Relaxed structures: Na3SbS4

In Na3SbS4, every Na atom was replaced by Li, K or Cu. Each began in the structure of Na3SbS4, and the atoms and the lattice relaxed within its symmetry.

Na3SbS4 (I-43m), relaxed in LAK (VASP):
{"group": "I-43m", "cell": {"a": 7.214}, "sites": [["Na", "6b", 0, 0, 0.5], ["S", "8c", 0.188, 0.188, 0.188], ["Sb", "2a", 0, 0, 0]]}

Li3SbS4 (I-43m), unstable to distortion according to a learned potential, relaxed in r2SCAN (VASP):
{"group": "I-43m", "cell": {"a": 6.838}, "sites": [["Li", "6b", 0, 0, 0.5], ["S", "8c", 0.1968, 0.1968, 0.8032], ["Sb", "2a", 0, 0, 0]]}

Li3SbS4 (I-43m), unstable to distortion according to a learned potential, relaxed in PBEsol (Quantum ESPRESSO):
{"group": "I-43m", "cell": {"a": 6.739}, "sites": [["Li", "6b", 0, 0, 0.5], ["S", "8c", 0.2006, 0.2006, 0.7994], ["Sb", "2a", 0, 0, 0]]}

Li3SbS4 (I-43m), unstable to distortion according to a learned potential, relaxed in LAK (VASP):
{"group": "I-43m", "cell": {"a": 6.944}, "sites": [["Li", "6b", 0, 0, 0.5], ["S", "8c", 0.194, 0.194, 0.194], ["Sb", "2a", 0, 0, 0]]}

K3SbS4 (I-43m), relaxed in r2SCAN (VASP):
{"group": "I-43m", "cell": {"a": 7.748}, "sites": [["K", "6b", 0, 0, 0.5], ["S", "8c", 0.1758, 0.1758, 0.1758], ["Sb", "2a", 0, 0, 0]]}

K3SbS4 (I-43m), relaxed in PBEsol (Quantum ESPRESSO):
{"group": "I-43m", "cell": {"a": 7.638}, "sites": [["K", "6b", 0, 0, 0.5], ["S", "8c", 0.1787, 0.1787, 0.1787], ["Sb", "2a", 0, 0, 0]]}

K3SbS4 (I-43m), relaxed in LAK (VASP):
{"group": "I-43m", "cell": {"a": 7.737}, "sites": [["K", "6b", 0, 0, 0.5], ["S", "8c", 0.1765, 0.1765, 0.1765], ["Sb", "2a", 0, 0, 0]]}

Cu3SbS4 (I-43m), unstable to distortion according to a learned potential, relaxed in PBEsol (Quantum ESPRESSO):
{"group": "I-43m", "cell": {"a": 6.433}, "sites": [["Cu", "6b", 0, 0, 0.5], ["S", "8c", 0.2112, 0.2112, 0.2112], ["Sb", "2a", 0, 0, 0]]}

Cu3SbS4 (I-43m), unstable to distortion according to a learned potential, relaxed in LAK (VASP):
{"group": "I-43m", "cell": {"a": 6.785}, "sites": [["Cu", "6b", 0, 0, 0.5], ["S", "8c", 0.1981, 0.1981, 0.1981], ["Sb", "2a", 0, 0, 0]]}

Cu3SbS4 (I-43m), held on the lattice of Na3SbS4, relaxed in r2SCAN (VASP):
{"group": "I-43m", "cell": {"a": 7.17}, "sites": [["Cu", "6b", 0, 0, 0.5], ["S", "8c", 0.1896, 0.1896, 0.8104], ["Sb", "2a", 0, 0, 0]]}

Cu3SbS4 (I-43m), held on the lattice of Na3SbS4, relaxed in PBEsol (Quantum ESPRESSO):
{"group": "I-43m", "cell": {"a": 7.11}, "sites": [["Cu", "6b", 0, 0, 0.5], ["S", "8c", 0.1924, 0.1924, 0.1924], ["Sb", "2a", 0, 0, 0]]}

Cu3SbS4 (I-43m), held on the lattice of Na3SbS4, relaxed in LAK (VASP):
{"group": "I-43m", "cell": {"a": 7.214}, "sites": [["Cu", "6b", 0, 0, 0.5], ["S", "8c", 0.1882, 0.1882, 0.1882], ["Sb", "2a", 0, 0, 0]]}
